Relaxed structures: ZrMo2ReS8

Biaxial strain was applied to ZrMo2ReS8 in the (0001) plane. Positive strain is tensile. The atoms and the rest of the lattice relaxed, so that the only stress is the imposed one.

ZrMo2ReS8 (P3m1), unstable to distortion according to a learned potential, relaxed in PBE+D3(BJ) (GPAW):
{"group": "P3m1", "cell": {"a": 3.262, "c": 23.764}, "sites": [["Mo", "1a", 0, 0, 0.373], ["Mo", "1b", "1/3", "2/3", 0.6234], ["Re", "1b", "1/3", "2/3", 0.1257], ["S", "1a", 0, 0, 0.0636], ["S", "1a", 0, 0, 0.1871], ["S", "1a", 0, 0, 0.5591], ["S", "1a", 0, 0, 0.6878], ["S", "1b", "1/3", "2/3", 0.3088], ["S", "1b", "1/3", "2/3", 0.4375], ["S", "1b", "1/3", "2/3", 0.8086], ["S", "1b", "1/3", "2/3", 0.9478], ["Zr", "1a", 0, 0, 0.8777]]}

ZrMo2ReS8 (P3m1), -2.4% biaxial strain in the (0001) plane, relaxed in PBE+D3(BJ) (GPAW):
{"group": "P3m1", "cell": {"a": 3.184, "c": 23.89}, "sites": [["Mo", "1a", 0, 0, 0.3727], ["Mo", "1b", "1/3", "2/3", 0.6237], ["Re", "1b", "1/3", "2/3", 0.1251], ["S", "1a", 0, 0, 0.0609], ["S", "1a", 0, 0, 0.1888], ["S", "1a", 0, 0, 0.5587], ["S", "1a", 0, 0, 0.6888], ["S", "1b", "1/3", "2/3", 0.3077], ["S", "1b", "1/3", "2/3", 0.4379], ["S", "1b", "1/3", "2/3", 0.8083], ["S", "1b", "1/3", "2/3", 0.9492], ["Zr", "1a", 0, 0, 0.8781]]}

ZrMo2ReS8 (P3m1), -1.2% biaxial strain in the (0001) plane, relaxed in PBE+D3(BJ) (GPAW):
{"group": "P3m1", "cell": {"a": 3.223, "c": 23.827}, "sites": [["Mo", "1a", 0, 0, 0.3729], ["Mo", "1b", "1/3", "2/3", 0.6235], ["Re", "1b", "1/3", "2/3", 0.1253], ["S", "1a", 0, 0, 0.0624], ["S", "1a", 0, 0, 0.1876], ["S", "1a", 0, 0, 0.5589], ["S", "1a", 0, 0, 0.6883], ["S", "1b", "1/3", "2/3", 0.3083], ["S", "1b", "1/3", "2/3", 0.4377], ["S", "1b", "1/3", "2/3", 0.8085], ["S", "1b", "1/3", "2/3", 0.9486], ["Zr", "1a", 0, 0, 0.8779]]}

ZrMo2ReS8 (P3m1), +1.2% biaxial strain in the (0001) plane, relaxed in PBE+D3(BJ) (GPAW):
{"group": "P3m1", "cell": {"a": 3.301, "c": 23.694}, "sites": [["Mo", "1a", 0, 0, 0.3731], ["Mo", "1b", "1/3", "2/3", 0.6232], ["Re", "1b", "1/3", "2/3", 0.126], ["S", "1a", 0, 0, 0.0645], ["S", "1a", 0, 0, 0.1869], ["S", "1a", 0, 0, 0.5592], ["S", "1a", 0, 0, 0.6873], ["S", "1b", "1/3", "2/3", 0.3091], ["S", "1b", "1/3", "2/3", 0.4372], ["S", "1b", "1/3", "2/3", 0.8087], ["S", "1b", "1/3", "2/3", 0.9472], ["Zr", "1a", 0, 0, 0.8775]]}

ZrMo2ReS8 (P3m1), +2.4% biaxial strain in the (0001) plane, relaxed in PBE+D3(BJ) (GPAW):
{"group": "P3m1", "cell": {"a": 3.34, "c": 23.612}, "sites": [["Mo", "1a", 0, 0, 0.3731], ["Mo", "1b", "1/3", "2/3", 0.6231], ["Re", "1b", "1/3", "2/3", 0.1262], ["S", "1a", 0, 0, 0.0652], ["S", "1a", 0, 0, 0.1868], ["S", "1a", 0, 0, 0.5594], ["S", "1a", 0, 0, 0.687], ["S", "1b", "1/3", "2/3", 0.3094], ["S", "1b", "1/3", "2/3", 0.4369], ["S", "1b", "1/3", "2/3", 0.8088], ["S", "1b", "1/3", "2/3", 0.9467], ["Zr", "1a", 0, 0, 0.8773]]}

ZrMo2ReS8 (P3m1), +2.4% biaxial strain in the (0001) plane, other dimensions held, relaxed in PBE+D3(BJ) (GPAW):
{"group": "P3m1", "cell": {"a": 3.34, "c": 23.765}, "sites": [["Mo", "1a", 0, 0, 0.373], ["Mo", "1b", "1/3", "2/3", 0.6232], ["Re", "1b", "1/3", "2/3", 0.1261], ["S", "1a", 0, 0, 0.0655], ["S", "1a", 0, 0, 0.1863], ["S", "1a", 0, 0, 0.5598], ["S", "1a", 0, 0, 0.6867], ["S", "1b", "1/3", "2/3", 0.3097], ["S", "1b", "1/3", "2/3", 0.4365], ["S", "1b", "1/3", "2/3", 0.8093], ["S", "1b", "1/3", "2/3", 0.9464], ["Zr", "1a", 0, 0, 0.8774]]}
